Crystal record: MnAgIn2Te4 (I-42m)

The starting structure is a calculated one from the Alexandria database (agm004873069).

Method
Our DFT code relaxed the cell in PBEsol, with our DFT code's soft PAW datasets, plane waves to 420 eV, Gaussian smearing of 0.1 eV. A copy was also relaxed with the machine-learned potential PET-OMat-S.

Computing times, on virtual CPUs of a shared AMD EPYC server
Method | k-points | One run
PBEsol (our DFT code) | 8×8×8 | 3.6 min on 1 CPU
r2SCAN (VASP) | 8×8×8 | not given
HSEsol (our DFT code) | 4×4×4 | 78 s on 6 CPUs
HSE06 (our DFT code) | 7×7×7 | 2.5 min on 16 CPUs
PET-OMat-S | n/a | under 1 s on 1 CPU
PBEsol+DMFT (w2dynamics) | 6×6×6 | not given
One run is the wall time to compute the 8-atom cell from scratch, at fixed geometry with those k-points, plus any analysis of its bands, orbitals and charges, which differs between methods. DMFT's k-points and times are for primitive cells, which can have fewer atoms, and one run covers its bands and all the iterations of its loop.

The formation energy's elemental references include antiferromagnetic fcc Mn. The density of states is a broadened average over interpolated bands, and can be 20% or more from the value at the Fermi level itself. Bulk MnAgIn2Te4 was computed with parallel spins. At its relaxed geometry under PBEsol, the lower of two antiparallel starts ends about 70 meV per magnetic atom higher, and no other order was tried.

Structure
The crystal is tetragonal (I-42m). Its primitive cell in extended XYZ format, in Å:
8
Lattice="-3.243 3.243 6.2646 3.243 -3.243 6.2646 3.243 3.243 -6.2646" pbc="T T T"
Mn 0 0 6.265
Ag 0 0 0
In 3.243 0 3.132
In 0 3.243 3.132
Te 1.57 -1.57 4.854
Te 1.673 1.673 1.41
Te -1.57 1.57 4.854
Te 1.57 1.57 7.675

Properties
Property | PBEsol | PET-OMat-S
Formation energy (eV/atom) | −0.118 | −0.244
Spin moment per atom (μB) | 0.52 | n/a
Volume per atom (Å³) | 32.94 | 35.21
Bulk modulus (GPa) | 38 | 32
Density of states at E_F (states/eV per atom) | 0.36 | n/a
Shear modulus (GPa) | 10 | 9
Debye temperature from elasticity (K) | 139 | 133

It has no band gap in PBEsol, and the states at the Fermi level are mainly Mn d, Te p and In s. It has none in HSE06 either. r2SCAN-L in the program VASP has no result, as it failed a test of convergence. Dynamical mean-field theory (PBEsol+DMFT in w2dynamics; U = 6 eV and J = 0.76 eV on Mn d; a static U of 2 eV on Te p) describes the paramagnet at 600 K. Such results depend on U and J, and some true Mott insulators stay metals. The paramagnet is a metal whose carriers scatter strongly off the large moments of Mn, so no mass enhancement is given. It has unscreened d moments of up to 3.9 μB.

Stability
At 0 K, PBEsol finds no imaginary vibration at the zone centre.